Relaxed structures: La2InGa

Films of La2InGa with (110) faces were cut to different thicknesses. Each has the bulk's composition, and bare surfaces. The in-plane lattice was held at the bulk's, and all atoms relaxed.

La2InGa (Fm-3m), relaxed in PBEsol:
{"group": "Fm-3m", "cell": {"a": 7.623}, "sites": [["Ga", "4b", 0, 0, 0.5], ["In", "4a", 0, 0, 0], ["La", "8c", 0.25, 0.25, 0.25]]}

La2InGa (Fm-3m), relaxed in r2SCAN+D3(BJ)-ATM:
{"group": "Fm-3m", "cell": {"a": 7.707}, "sites": [["Ga", "4b", 0, 0, 0.5], ["In", "4a", 0, 0, 0], ["La", "8c", 0.25, 0.25, 0.25]]}

The (110) surface of La2InGa (Fm-3m), 8.1 Å film, relaxed in r2SCAN:
12
Lattice="5.4764 0 0 0 7.7448 0 0 0 18.3897" pbc="T T F"
In 2.738 3.872 6.14
La 0 2.015 6.49
La 0 5.73 6.49
Ga 2.738 0 6.729
In 0 0 9.195
La 2.738 2.077 9.195
Ga 0 3.872 9.195
La 2.738 5.668 9.195
Ga 2.738 0 11.66
La 0 2.015 11.9
La 0 5.73 11.9
In 2.738 3.872 12.249

The (110) surface of La2InGa (Fm-3m), 8.1 Å film, relaxed in PBEsol:
12
Lattice="5.3902 0 0 0 7.6228 0 0 0 18.3897" pbc="T T F"
In 2.695 3.811 6.209
La 0 1.979 6.558
La 0 5.644 6.558
Ga 2.695 0 6.779
In 0 0 9.195
La 2.695 2.049 9.195
Ga 0 3.811 9.195
La 2.695 5.574 9.195
Ga 2.695 0 11.61
La 0 1.979 11.832
La 0 5.644 11.832
In 2.695 3.811 12.18

The (110) surface of La2InGa (Fm-3m), 8.1 Å film, relaxed in r2SCAN+D3(BJ)-ATM:
12
Lattice="5.4496 0 0 0 7.7069 0 0 0 18.3897" pbc="T T F"
In 2.725 3.853 6.148
La 0 1.994 6.477
La 0 5.713 6.477
Ga 2.725 0 6.729
In 0 0 9.195
La 2.725 2.07 9.195
Ga 0 3.853 9.195
La 2.725 5.637 9.195
Ga 2.725 0 11.66
La 0 1.994 11.913
La 0 5.713 11.913
In 2.725 3.853 12.241

The (110) surface of La2InGa (Fm-3m), 10.8 Å film, relaxed in r2SCAN:
16
Lattice="5.4764 0 0 0 7.7448 0 0 0 21.0846" pbc="T T F"
La 0 1.926 6.266
La 0 5.818 6.266
In 2.738 3.872 6.588
Ga 2.738 0 6.734
In 0 0 8.895
Ga 0 3.872 8.898
La 2.738 1.948 9.408
La 2.738 5.797 9.408
La 0 1.924 11.677
La 0 5.821 11.677
Ga 2.738 0 12.187
In 2.738 3.872 12.19
Ga 0 3.872 14.351
In 0 0 14.497
La 2.738 1.946 14.819
La 2.738 5.799 14.819

The (110) surface of La2InGa (Fm-3m), 10.8 Å film, relaxed in PBEsol:
16
Lattice="5.3902 0 0 0 7.6228 0 0 0 21.0846" pbc="T T F"
La 0 1.894 6.31
La 0 5.729 6.31
In 2.695 3.811 6.691
Ga 2.695 0 6.809
In 0 0 8.895
Ga 0 3.811 8.886
La 2.695 1.912 9.452
La 2.695 5.711 9.452
La 0 1.9 11.632
La 0 5.723 11.632
Ga 2.695 0 12.199
In 2.695 3.811 12.189
Ga 0 3.811 14.275
In 0 0 14.393
La 2.695 1.918 14.775
La 2.695 5.705 14.775

The (110) surface of La2InGa (Fm-3m), 10.8 Å film, relaxed in r2SCAN+D3(BJ)-ATM:
16
Lattice="5.4496 0 0 0 7.7069 0 0 0 21.0846" pbc="T T F"
La 0 1.915 6.262
La 0 5.792 6.262
In 2.725 3.853 6.617
Ga 2.725 0 6.752
In 0 0 8.886
Ga 0 3.853 8.889
La 2.725 1.938 9.425
La 2.725 5.769 9.425
La 0 1.916 11.659
La 0 5.791 11.659
Ga 2.725 0 12.196
In 2.725 3.853 12.199
Ga 0 3.853 14.332
In 0 0 14.468
La 2.725 1.939 14.822
La 2.725 5.768 14.822

The (110) surface of La2InGa (Fm-3m), 13.5 Å film, relaxed in r2SCAN:
20
Lattice="5.4764 0 0 0 7.7448 0 0 0 23.7794" pbc="T T F"
La 0 1.912 6.305
La 0 5.832 6.305
In 2.738 3.872 6.379
Ga 2.738 0 6.601
Ga 0 3.872 9.035
In 0 0 9.074
La 2.738 1.96 9.225
La 2.738 5.785 9.225
Ga 2.738 0 11.89
La 0 1.932 11.89
In 2.738 3.872 11.89
La 0 5.813 11.89
La 2.738 1.96 14.554
La 2.738 5.785 14.554
In 0 0 14.705
Ga 0 3.872 14.745
Ga 2.738 0 17.178
In 2.738 3.872 17.4
La 0 1.912 17.475
La 0 5.832 17.475

The (110) surface of La2InGa (Fm-3m), 13.5 Å film, relaxed in PBEsol:
20
Lattice="5.3902 0 0 0 7.6228 0 0 0 23.7794" pbc="T T F"
La 0 1.877 6.393
La 0 5.746 6.393
In 2.695 3.811 6.481
Ga 2.695 0 6.689
In 0 0 9.118
Ga 0 3.811 9.072
La 2.695 1.928 9.271
La 2.695 5.695 9.271
Ga 2.695 0 11.89
La 0 1.904 11.89
In 2.695 3.811 11.89
La 0 5.719 11.89
La 2.695 1.928 14.509
La 2.695 5.695 14.509
In 0 0 14.661
Ga 0 3.811 14.708
Ga 2.695 0 17.091
In 2.695 3.811 17.298
La 0 1.877 17.387
La 0 5.746 17.387

The (110) surface of La2InGa (Fm-3m), 13.5 Å film, relaxed in r2SCAN+D3(BJ)-ATM:
20
Lattice="5.4496 0 0 0 7.7069 0 0 0 23.7794" pbc="T T F"
La 0 1.901 6.312
La 0 5.806 6.312
In 2.725 3.853 6.401
Ga 2.725 0 6.619
Ga 0 3.853 9.04
In 0 0 9.08
La 2.725 1.951 9.237
La 2.725 5.756 9.237
Ga 2.725 0 11.89
La 0 1.921 11.89
In 2.725 3.853 11.89
La 0 5.785 11.89
La 2.725 1.951 14.543
La 2.725 5.756 14.543
In 0 0 14.699
Ga 0 3.853 14.739
Ga 2.725 0 17.16
In 2.725 3.853 17.379
La 0 1.901 17.468
La 0 5.806 17.468

The (110) surface of La2InGa (Fm-3m), 16.2 Å film, relaxed in r2SCAN:
24
Lattice="5.4764 0 0 0 7.7448 0 0 0 26.4743" pbc="T T F"
La 0 1.917 6.252
La 0 5.828 6.252
In 2.738 3.872 6.433
Ga 2.738 0 6.624
Ga 0 3.872 8.929
In 0 0 8.951
La 2.738 1.969 9.275
La 2.738 5.776 9.275
La 0 1.952 11.726
La 0 5.793 11.726
Ga 2.738 0 12.025
In 2.738 3.872 12.077
In 0 0 14.398
Ga 0 3.872 14.449
La 2.738 1.921 14.748
La 2.738 5.824 14.748
La 0 1.904 17.2
La 0 5.841 17.2
Ga 2.738 0 17.546
In 2.738 3.872 17.523
Ga 0 3.872 19.85
In 0 0 20.041
La 2.738 1.956 20.222
La 2.738 5.789 20.222

The (110) surface of La2InGa (Fm-3m), 16.2 Å film, relaxed in PBEsol:
24
Lattice="5.3902 0 0 0 7.6228 0 0 0 26.4743" pbc="T T F"
La 0 1.885 6.33
La 0 5.738 6.33
In 2.695 3.811 6.599
Ga 2.695 0 6.771
Ga 0 3.811 8.927
In 0 0 8.958
La 2.695 1.938 9.38
La 2.695 5.685 9.38
La 0 1.93 11.694
La 0 5.693 11.694
Ga 2.695 0 12.099
In 2.695 3.811 12.157
In 0 0 14.317
Ga 0 3.811 14.376
La 2.695 1.882 14.78
La 2.695 5.741 14.78
La 0 1.874 17.095
La 0 5.749 17.095
Ga 2.695 0 17.547
In 2.695 3.811 17.516
Ga 0 3.811 19.703
In 0 0 19.876
La 2.695 1.926 20.144
La 2.695 5.697 20.144

The (110) surface of La2InGa (Fm-3m), 16.2 Å film, relaxed in r2SCAN+D3(BJ)-ATM:
24
Lattice="5.4496 0 0 0 7.7069 0 0 0 26.4743" pbc="T T F"
La 0 1.907 6.256
La 0 5.8 6.256
In 2.725 3.853 6.473
Ga 2.725 0 6.662
In 0 0 8.943
Ga 0 3.853 8.923
La 2.725 1.961 9.305
La 2.725 5.746 9.305
La 0 1.944 11.711
La 0 5.762 11.711
Ga 2.725 0 12.05
In 2.725 3.853 12.107
In 0 0 14.367
Ga 0 3.853 14.425
La 2.725 1.909 14.763
La 2.725 5.798 14.763
La 0 1.893 17.169
La 0 5.814 17.169
In 2.725 3.853 17.531
Ga 2.725 0 17.551
Ga 0 3.853 19.813
In 0 0 20.001
La 2.725 1.947 20.219
La 2.725 5.76 20.219
